Relaxed structures: Ba2SrS3

In Ba2SrS3, every Sr atom was replaced by Ca or Pb. Each began in the structure of Ba2SrS3, and the atoms and the lattice relaxed within its symmetry.

Ba2SrS3 (P-3m1), relaxed in PBEsol (VASP):
{"group": "P-3m1", "cell": {"a": 4.39, "c": 10.781}, "sites": [["Ba", "2d", "1/3", "2/3", 0.3273], ["S", "1b", 0, 0, 0.5], ["S", "2d", "1/3", "2/3", 0.8449], ["Sr", "1a", 0, 0, 0]]}

Ba2SrS3 (P-3m1), relaxed in LDA (GPAW):
{"group": "P-3m1", "cell": {"a": 4.357, "c": 10.698}, "sites": [["Ba", "2d", "1/3", "2/3", 0.3267], ["S", "1b", 0, 0, 0.5], ["S", "2d", "1/3", "2/3", 0.8463], ["Sr", "1a", 0, 0, 0]]}

Ba2SrS3 (P-3m1), relaxed in PBEsol+D3(BJ) (SIESTA):
{"group": "P-3m1", "cell": {"a": 4.349, "c": 10.675}, "sites": [["Ba", "2d", "1/3", "2/3", 0.3269], ["S", "1b", 0, 0, 0.5], ["S", "2d", "1/3", "2/3", 0.8461], ["Sr", "1a", 0, 0, 0]]}

Ba2CaS3 (P-3m1), relaxed in LDA (GPAW):
{"group": "P-3m1", "cell": {"a": 4.274, "c": 10.534}, "sites": [["Ba", "2d", "1/3", "2/3", 0.3209], ["Ca", "1a", 0, 0, 0], ["S", "1b", 0, 0, 0.5], ["S", "2d", "1/3", "2/3", 0.8579]]}

Ba2CaS3 (P-3m1), relaxed in PBEsol+D3(BJ) (SIESTA):
{"group": "P-3m1", "cell": {"a": 4.265, "c": 10.51}, "sites": [["Ba", "2d", "1/3", "2/3", 0.3208], ["Ca", "1a", 0, 0, 0], ["S", "1b", 0, 0, 0.5], ["S", "2d", "1/3", "2/3", 0.8582]]}

Ba2PbS3 (P-3m1), relaxed in LDA (GPAW):
{"group": "P-3m1", "cell": {"a": 4.355, "c": 10.592}, "sites": [["Ba", "2d", "1/3", "2/3", 0.3249], ["Pb", "1a", 0, 0, 0], ["S", "1b", 0, 0, 0.5], ["S", "2d", "1/3", "2/3", 0.8457]]}

Ba2PbS3 (P-3m1), relaxed in PBEsol+D3(BJ) (SIESTA):
{"group": "P-3m1", "cell": {"a": 4.355, "c": 10.563}, "sites": [["Ba", "2d", "1/3", "2/3", 0.3253], ["Pb", "1a", 0, 0, 0], ["S", "1b", 0, 0, 0.5], ["S", "2d", "1/3", "2/3", 0.8446]]}

Ba2CaS3 (P-3m1), held on the lattice of Ba2SrS3, relaxed in r2SCAN (VASP):
{"group": "P-3m1", "cell": {"a": 4.449, "c": 10.929}, "sites": [["Ba", "2d", "1/3", "2/3", 0.3224], ["Ca", "1a", 0, 0, 0], ["S", "1b", 0, 0, 0.5], ["S", "2d", "1/3", "2/3", 0.8551]]}

Ba2CaS3 (P-3m1), held on the lattice of Ba2SrS3, relaxed in PBEsol (VASP):
{"group": "P-3m1", "cell": {"a": 4.39, "c": 10.781}, "sites": [["Ba", "2d", "1/3", "2/3", 0.3223], ["Ca", "1a", 0, 0, 0], ["S", "1b", 0, 0, 0.5], ["S", "2d", "1/3", "2/3", 0.8549]]}

Ba2CaS3 (P-3m1), held on the lattice of Ba2SrS3, relaxed in LDA (GPAW):
{"group": "P-3m1", "cell": {"a": 4.357, "c": 10.698}, "sites": [["Ba", "2d", "1/3", "2/3", 0.3215], ["Ca", "1a", 0, 0, 0], ["S", "1b", 0, 0, 0.5], ["S", "2d", "1/3", "2/3", 0.8566]]}

Ba2CaS3 (P-3m1), held on the lattice of Ba2SrS3, relaxed in HSE06 (VASP):
{"group": "P-3m1", "cell": {"a": 4.44, "c": 10.899}, "sites": [["Ba", "2d", "1/3", "2/3", 0.3227], ["Ca", "1a", 0, 0, 0], ["S", "1b", 0, 0, 0.5], ["S", "2d", "1/3", "2/3", 0.8543]]}

Ba2CaS3 (P-3m1), held on the lattice of Ba2SrS3, relaxed in PBEsol+D3(BJ) (SIESTA):
{"group": "P-3m1", "cell": {"a": 4.349, "c": 10.675}, "sites": [["Ba", "2d", "1/3", "2/3", 0.3215], ["Ca", "1a", 0, 0, 0], ["S", "1b", 0, 0, 0.5], ["S", "2d", "1/3", "2/3", 0.8569]]}
